Orthorhombic LuWN3 from first principles

LuWN3 was modelled from YWN3 (Ama2) by replacing Y by Lu.

Method
Our DFT code relaxed the cell in r2SCAN, with our DFT code's soft PAW datasets, plane waves to 500 eV, Gaussian smearing of 0.02 eV. That geometry also served for the hybrid HSE06 (our DFT code). A copy was also relaxed with PBEsol (our DFT code).

Computing times, on virtual CPUs of a shared AMD EPYC server
Method | k-points | One run
r2SCAN (our DFT code) | 6×5×5 | 91 s on 1 CPU
PBEsol (our DFT code) | 6×5×5 | 50 s on 1 CPU
r2SCAN+rVV10 (VASP) | 6×5×5 | not given
HSE06 (our DFT code) | 4×3×3 | 86 s on 1 CPU
DD-RSH-CAM (our DFT code) | 4×3×3 | 1.9 min on 1 CPU
One run is the wall time to compute the 10-atom cell from scratch, at fixed geometry with those k-points, plus any analysis of its bands, orbitals and charges, which differs between methods. One run of DD-RSH-CAM (our DFT code) leaves out the run for its permittivity.

Spin-orbit coupling is left out of the properties listed below, though the crystal holds W.

Structure
The crystal is orthorhombic (Ama2). Its primitive cell in JSON:
{"lattice_angstrom": [[3.6847, 0.0, 0.0], [0.0, 7.2699, 2.6476], [0.0, -7.2699, 2.6476]], "species": ["N", "N", "N", "N", "N", "N", "Lu", "Lu", "W", "W"], "fractional": [[0.75, 0.409, 0.2972], [0.25, 0.2972, 0.409], [0.75, 0.0745, 0.4745], [0.25, 0.4745, 0.0745], [0.75, 0.6684, 0.8967], [0.25, 0.8967, 0.6684], [0.75, 0.1692, 0.8289], [0.25, 0.8289, 0.1692], [0.75, 0.3612, 0.5399], [0.25, 0.5399, 0.3612]]}

Properties
Property | r2SCAN | HSE06 | PBEsol
Band gap (eV) | 1.72 | 2.47 | 1.36
Formation energy (eV/atom) | −1.161 | n/a | −1.033
Volume per atom (Å³) | 14.18 | n/a | 13.99
Mean static permittivity | 20.2 | n/a | 21.4

In r2SCAN the gap is indirect; the valence edge is mainly N p; the conduction edge is mainly W d. TASK in the program GPAW has no result, as it didn't converge within the allowed steps.

Stability
At 0 K, r2SCAN finds no imaginary vibration at the zone centre.